Re13FeB6 (P3m1)

The starting structure is that of CrRe13B6 (P3m1), with Cr replaced by Fe.

VASP relaxed the atoms and the lattice in PBE, with PBE PAW potentials (B, Fe_pv, Re), a 520 eV cutoff, Gaussian smearing of 0.1 eV and 4×4×6 k-points along the computed cell's own vectors. The spins are collinear and spin–orbit coupling is left out, so no moment has an orbital part. An atom's moment is the part within a sphere round it, so the atoms' moments needn't add up to the cell's. In a test, such moments on V to Ni lay typically 0.2 to 0.4 μB from measured ordered moments.

Computing times, on virtual CPUs of a shared Intel Xeon server
Method | k-points | Work | Runs | Total CPU time
PBE (VASP) | 4×4×6 | 1 cell of 20 atoms, relaxed | 4 | 66 min
A total includes any relaxation, mostly from another method's geometry, and further runs for band edges, spin states, other properties or references, whose cells and meshes can differ.

The PBE formation energy is against the pure elements, each relaxed by the same method, and has no fitted corrections. In a test on known compounds, such values lay typically 0.05 eV per atom from measured enthalpies, and over 0.18 in one case of ten. It doesn't show whether the crystal is stable against other compounds.

The crystal is trigonal (P3m1). Its 20-atom cell in POSCAR format:
Re13FeB6
1.0
7.47 0 0
-3.735 6.4692 0
0 0 4.9319
B Fe Re
6 1 13
Direct
0.4759 0.5241 0.1591
0.0482 0.5241 0.1591
0.4759 0.9518 0.1591
0.8609 0.1391 0.649
0.2782 0.1391 0.649
0.8609 0.7218 0.649
0 0 0.4214
0.2096 0.7904 0.4552
0.5808 0.7904 0.4552
0.2096 0.4192 0.4552
0.1196 0.8804 0.9534
0.7607 0.8804 0.9534
0.1196 0.2393 0.9534
0.3333 0.6667 0.9067
0.7905 0.2095 0.2493
0.419 0.2095 0.2493
0.7905 0.581 0.2493
0.5443 0.4557 0.7502
0.9113 0.4557 0.7502
0.5443 0.0887 0.7502

Spin moments in μB, in the same order of atoms:
PBE: 0.00 0.00 0.00 −0.01 −0.01 −0.01 1.21 −0.03 −0.03 −0.03 0.00 0.00 0.00 −0.02 −0.01 −0.01 −0.01 0.00 0.00 0.00

Property | Method and value
Net spin moment of the 20-atom cell | PBE gives 1.04 μB
Formation energy | PBE gives −0.220 eV/atom
Volume | PBE gives 11.92 Å³ per atom

In PBE the state given has parallel spins, and no gap or one of under 0.1 eV. Its spins started with sizes of 3 μB on Fe. The crystal was relaxed from a start with parallel spins. No other order was tried, so the true one is left open. The relaxation kept the symmetry of the atoms and their starting spins. Any distortions of under 0.02 Å were then averaged out.